Orthorhombic CsTlClF2 from first principles

The starting structure is that of CsTlF3 (Fm-3m), with 1/3 of the F replaced by Cl in one ordered arrangement.

Method
PBE: plane-wave DFT (our DFT code), gave the structure
HSE06@PBE: hybrid DFT (GPAW), at the PBE geometry
PET-MAD-S 1.6: machine-learned potential, relaxed for itself

Computing times, on virtual CPUs of a shared Intel Xeon (Granite Rapids) server
Method | k-points | One run
PBE (our DFT code) | 5×5×5 | 1.9 min on 1 CPU
r2SCAN+D3(BJ) (our DFT code) | 5×5×5 | 60 s on 1 CPU
HSE06@PBE (GPAW) | 3×3×3 | not given
PET-MAD-S 1.6 | n/a | under 1 s on 1 CPU
One run is the wall time to compute the 10-atom cell from scratch, at fixed geometry with those k-points, plus any analysis of its bands, orbitals and charges, which differs between methods.

A machine-learned potential finds that this structure, once disturbed, distorts and gains at least 8 meV per atom. The HSE06@PBE k-mesh misses a band edge, which was reached by a step of 0.49 eV along the PBE bands. Spin-orbit coupling is left out of the properties listed below, though the crystal holds Tl.

Structure
The crystal is orthorhombic (Imm2). Its primitive cell in extended XYZ format, in Å:
10
Lattice="-3.835 4.8462 3.7114 3.835 -4.8462 3.7114 3.835 4.8462 -3.7114" pbc="T T T"
F 2.328 4.846 -1.879
F 0 2.208 0.279
F 0 7.484 0.279
F 1.507 0 1.833
Cl 1.992 4.846 2.044
Cl -1.992 4.846 2.044
Cs 0 2.241 3.408
Cs 3.835 2.605 -0.303
Tl 3.835 0 3.253
Tl 0 0 0.175

Cs has 3 F at 3.13 Å; Tl has 2 Cl at 2.61 to 3.20 and 4 F at 2.21 to 2.74 Å.

Properties
Property | Method and value
Band gap (eV) | PBE gives 2.36, HSE06@PBE gives 3.44
Formation energy (eV/atom) | PBE gives −1.945, PET-MAD-S 1.6 gives −2.165
Volume per atom (Å³) | PBE gives 27.59, PET-MAD-S 1.6 gives 25.99
Highest TO phonon at Γ (cm⁻¹) | PBE gives 355, PET-MAD-S 1.6 gives 401

In PBE the gap is indirect; the valence edge is mainly F p, Tl s and Cl p.

Stability
At 0 K, PBE finds it unstable, with imaginary vibration at the zone centre (down to 38i cm⁻¹).